NbMoIr2Co4 (C2)

NbMoIr2Co4 was modelled from MoIrCo2 (Ama2) by making a 2 + 2 superlattice of Mo and Nb (100) planes ({0001} on the underlying hexagonal axes).

Method
VASP relaxed the cell in r2SCAN, with PBE PAW potentials (Co, Nb_sv, Mo_sv, Ir), a 450 eV cutoff, Gaussian smearing of 0.1 eV. A copy was also relaxed with PBEsol (VASP).

Computing times, on virtual CPUs of a shared Intel Xeon server
Method | k-points | One run
r2SCAN (VASP) | 7×7×4 | 13 min on 16 CPUs
PBEsol (VASP) | 7×7×4 | 5.5 min on 16 CPUs
One run is the wall time to compute the 16-atom cell from scratch, at fixed geometry with those k-points, plus any analysis of its bands, orbitals and charges, which differs between methods.

r2SCAN tends to overstate a metal's moments. Bulk NbMoIr2Co4 (2 + 2 superlattice) was computed with parallel spins. At its relaxed geometry under PBEsol, one antiparallel start ends within 15 meV per magnetic atom, so the true order is left open. That test may not hold for r2SCAN, which finds much larger moments.

Structure
The crystal is monoclinic (C2). Its primitive cell in POSCAR format:
NbMoIr2Co4
1.0
2.6005 -4.5646 0
-2.7028 -4.5629 0.0003
0.0004 0.0002 -8.5273
Co Nb Mo Ir
8 2 2 4
Direct
0.6468 0.6765 0.6276
0.6446 0.6755 0.1227
0.3201 0.3245 0.8773
0.3233 0.3235 0.3724
0.1646 0.1586 0.6286
0.1622 0.1597 0.1217
0.3219 0.8403 0.8783
0.3232 0.8414 0.3714
0.1658 0.6642 0.6238
0.83 0.3358 0.3762
0.1655 0.6638 0.1263
0.8292 0.3362 0.8737
0.6461 0.1683 0.6279
0.6434 0.1738 0.1222
0.8171 0.8262 0.8778
0.8144 0.8317 0.3721

Stability
At 0 K, the machine-learned potential SevenNet-0 finds no imaginary vibration in a supercell of 64 atoms.

Properties
Property | Method and value
Formation energy (eV/atom) | r2SCAN gives −0.180, PBEsol gives −0.264
Spin moment per atom (μB) | r2SCAN gives 0.40, PBEsol gives 0.09
Volume per atom (Å³) | r2SCAN gives 12.90, PBEsol gives 12.50

It has no band gap in r2SCAN, and the states at the Fermi level are mainly Co d.